Crystal record: SrCa2Cu3O6 (Cmmm)

The starting structure is that of CaCuO2 (P4/mmm), with 1/3 of the Ca replaced by Sr in one ordered arrangement.

The geometry is from PBE (420 eV cutoff) under symmetry constraints. Values from the machine-learned potential MACE-MPA-0 follow a separate relaxation.

Computing times, on virtual CPUs of a shared Intel Xeon (Granite Rapids) server
Method | k-points | One run
PBE | 6×6×9 | 52 s on 1 CPU
r2SCAN | 6×6×9 | 3.3 min on 1 CPU
MACE-MPA-0 | n/a | under 1 s on 1 CPU
One run is the wall time to compute the 12-atom cell from scratch, at fixed geometry with those k-points, plus any analysis of its bands, orbitals and charges, which differs between methods.

The density of states is a broadened average over interpolated bands, and can be 20% or more from the value at the Fermi level itself.

Property | PBE | MACE-MPA-0
Formation energy (eV/atom) | −1.738 | n/a
Volume per atom (Å³) | 12.54 | 12.57
Bulk modulus (GPa) | n/a | 122
Density of states within 0.4 eV of E_F (states/eV per atom) | 0.19 | n/a

It has no band gap in PBE, and the states at the Fermi level are mainly Cu d and O p.

At 0 K, MACE-MPA-0 finds no imaginary vibration in a supercell of 48 atoms.

Orthorhombic, Cmmm (No. 65), with a = 5.516 Å, b = 16.550 Å, c = 3.297 Å
O 8p (0.257, 0.0863, 0), 4e (1/4, 1/4, 0)
Ca 4j (0, 0.3326, 1/2)
Cu 4i (0, 0.1675, 0), 2b (0, 1/2, 0)
Sr 2d (0, 0, 1/2)